Cubic Li4Na3AgS4 from first principles

Li4Na3AgS4 was built from LiAgS (F-43m; itself made from Li2Se by substitution) by replacing 75% of the Ag by Na in an ordered pattern.

Method
Structure relaxed by PBE in the program VASP. Also run on that structure: r2SCAN (GPAW). Relaxed separately: the machine-learned potential SevenNet-0.

Computing times, on virtual CPUs of a shared server
Method | k-points | One run
PBE (VASP) | 4×4×4 | not given
r2SCAN (GPAW) | 4×4×4 | 3 min on 2 CPUs
SevenNet-0 | n/a | under 1 s on 1 CPU
One run is the wall time to compute the 12-atom cell from scratch, at fixed geometry with those k-points, plus any analysis of its bands, orbitals and charges, which differs between methods.

The formation energy's elemental references include the S8 molecule.

Structure
The crystal is cubic, P-43m (No. 215), with a = 6.149 Å. Its sites are Li 3d (0, 0, 1/2), 1b (1/2, 1/2, 1/2); S 4e (0.247, 0.247, 0.753); Na 3c (0, 1/2, 1/2); Ag 1a (0, 0, 0).

Stability
At 0 K, PBE finds no imaginary vibration at the zone centre. Its PBE energy of mixing from LiAgS and LiNaS in the F-43m structure is +3 meV/atom.

Properties
Property | Method and value
Band gap (eV) | PBE gives 2.26, r2SCAN gives 2.74
Formation energy (eV/atom) | PBE gives −1.020, SevenNet-0 gives −1.025
Volume per atom (Å³) | PBE gives 19.37, SevenNet-0 gives 19.59
Mean static permittivity | PBE gives 10.2
Bulk modulus (GPa) | PBE gives 37, SevenNet-0 gives 38
Harmonic-mean electron mass (m_e) | PBE gives 0.298
Harmonic-mean hole mass (m_e) | PBE gives 0.81
Mean electronic permittivity | PBE gives 4.22
Shear modulus (GPa) | PBE gives 13, SevenNet-0 gives 12

In PBE the gap is direct in this ordered cell; the valence edge is mainly S p and Ag d; the conduction edge is mainly S s and Ag s.